Orthorhombic AuVO2 from first principles

The starting structure is that of AgCoO2 (P63/mmc), with Co replaced by V, and Ag replaced by Au.

Method
VASP relaxed the atoms and the lattice in PBE+U, with PBE PAW potentials (O, V_pv, Au), a 520 eV cutoff, Gaussian smearing of 0.05 eV, U = 3.25 eV on V d and 9×9×1 k-points along the computed cell's own vectors. r2SCAN was run once at that geometry, with no U, from the same starting spins. The spins are collinear and spin–orbit coupling is left out, so no moment has an orbital part. An atom's moment is the part within a sphere round it, so the atoms' moments needn't add up to the cell's. In a test, such moments on V to Ni lay typically 0.2 to 0.4 μB from measured ordered moments. In a test, a search of spin orders like the one below ended with antiparallel spins for three in four known antiferromagnets, and with parallel ones for seven in eight ferromagnets.

Computing times, on virtual CPUs of a shared Intel Xeon server
Method | k-points | Work | Runs | Total CPU time
PBE+U (VASP) | 9×9×1 | 1 cell of 16 atoms, relaxed | 13 | 5.7 h
r2SCAN (VASP) | 9×9×1 | 1 cell of 16 atoms, fixed geometry | 1 | 7.8 h
A total includes any relaxation, mostly from another method's geometry, and further runs for band edges, spin states, other properties or references, whose cells and meshes can differ.

The relaxed crystal lies within 0.1 Å of the higher symmetry Cmcm. In a test of crystals so near a higher symmetry, about one in twenty had stopped over 1 meV per atom short of its minimum. The PBE+U formation energy is against the pure elements, each relaxed by the same method but with no U on V. It includes the fitted corrections of Wang et al. (2021) that the Materials Project uses: −0.687 eV for each O and −1.700 eV for each V. In a test on known compounds, such values lay typically 0.05 eV per atom from measured enthalpies, and over 0.18 in one case of ten. It doesn't show whether the crystal is stable against other compounds.

Results
Property | Method and value
Net spin moment of the 16-atom cell | PBE+U gives 0.00 μB, r2SCAN gives 0.00 μB
Formation energy | PBE+U gives −1.701 eV/atom
Volume | PBE+U gives 12.99 Å³ per atom

In PBE+U the state given has antiparallel spins that cancel, and a gap at the computed k-points. Its spins started with sizes of 3 μB on V. The crystal was first relaxed from a start with parallel spins, and one other pattern of signs was then tried at that geometry. That lay 3 meV per atom of V below the first state, so it was relaxed in its turn and was taken further. The first had parallel spins, with a net moment of 8.00 μB for this cell. So small a difference leaves the true order open. While the symmetry was kept, the lowest of these states had partly filled d levels and no gap. So it was relaxed again with no symmetry, which lets the d orbitals fill otherwise. That lowered it by 108 meV per atom, and gave the structure and values here. The orders weren't compared again. Any distortions of under 0.02 Å were then averaged out. The crystal started in the space group P63/mmc and ended in Ama2. That change may belong to this one state at 0 K, and need not be seen in a sample.

Structure
The crystal is orthorhombic (Ama2). Its 16-atom cell in fractional coordinates:
a, b, c = 3.133, 3.101, 24.795 Å; α, β, γ = 90°, 90°, 120.35°
O 0.0002 0.9919 0.4154
O 0.0054 0.0023 0.5837
O 0.0054 0.0023 0.9154
O 0.0002 0.9919 0.0837
O 0.6569 0.3212 0.3337
O 0.3328 0.673 0.6654
O 0.3328 0.673 0.8337
O 0.6569 0.3212 0.1654
V 0.3285 0.6566 0.3745
V 0.669 0.3376 0.6245
V 0.669 0.3376 0.8745
V 0.3285 0.6566 0.1245
Au 0.0049 0.9971 0.4995
Au 0.0049 0.9971 0.9995
Au 0.6531 0.3176 0.2495
Au 0.3326 0.6765 0.7495

Spin moments in μB, in the same order of atoms:
PBE+U: −0.03 0.03 −0.03 0.03 −0.03 0.03 −0.03 0.03 1.90 −1.90 1.90 −1.90 0.00 0.00 0.00 0.00
r2SCAN: −0.03 0.03 −0.03 0.03 −0.03 0.03 −0.03 0.03 1.84 −1.84 1.84 −1.84 0.00 0.00 0.00 0.00